Crystal record: MoPtSi (Pnma)

MoPtSi was modelled from MoCoSi (Pnma) by replacing Co by Ru, then replacing Ru by Pt.

r2SCAN: meta-GGA DFT (our DFT code), gave the structure
HSE06: hybrid DFT (our DFT code), relaxed for itself
PBEsol: plane-wave DFT (our DFT code), relaxed for itself
PET-MAD-S 1.6: machine-learned potential, relaxed for itself

Computing times, on virtual CPUs of a shared AMD EPYC server
Method | k-points | One run
r2SCAN (our DFT code) | 5×8×5 | 71 s on 1 CPU
r2SCAN (VASP) | 5×8×5 | not given
PBEsol (our DFT code) | 5×8×5 | 51 s on 1 CPU
r2SCAN+SOC (our DFT code) | 5×8×5 | 84 s on 2 CPUs
HSE06 (our DFT code) | 5×8×5 | 76 s on 6 CPUs
HISS (our DFT code) | 5×8×5 | 80 s on 6 CPUs
PET-MAD-S 1.6 | n/a | under 1 s on 1 CPU
One run is the wall time to compute the 12-atom cell from scratch, at fixed geometry with those k-points, plus any analysis of its bands, orbitals and charges, which differs between methods.

HSE06 tends to make a metal's bands too wide and its moments too large, so a GGA is often nearer to measurement. The density of states is a broadened average over interpolated bands, and can be 20% or more from the value at the Fermi level itself.

data_MoPtSi
_symmetry_space_group_name_H-M 'Pnma'
_symmetry_Int_Tables_number 62
_cell_length_a 6.029
_cell_length_b 3.973
_cell_length_c 7.229
_cell_angle_alpha 90
_cell_angle_beta 90
_cell_angle_gamma 90
loop_
_atom_site_label
_atom_site_fract_x
_atom_site_fract_y
_atom_site_fract_z
Si1 0.247 0.25 0.1149
Pt1 0.1459 0.25 0.4302
Mo1 0.0297 0.25 0.828

Property | Method and value
Formation energy (eV/atom) | r2SCAN gives −0.502, HSE06 gives −0.570, PBEsol gives −0.541, PET-MAD-S 1.6 gives −0.502
Volume per atom (Å³) | r2SCAN gives 14.43, HSE06 gives 14.26, PBEsol gives 14.25, PET-MAD-S 1.6 gives 14.30
Bulk modulus (GPa) | PET-MAD-S 1.6 gives 238
Density of states within 0.4 eV of E_F (states/eV per atom) | r2SCAN gives 0.58, HSE06 gives 0.33, PBEsol gives 0.65

It has no band gap in r2SCAN, and the states at the Fermi level are mainly Mo d. It has none in HSE06 or HISS either.

At 0 K, PET-MAD-S 1.6 finds no imaginary vibration in a supercell of 48 atoms.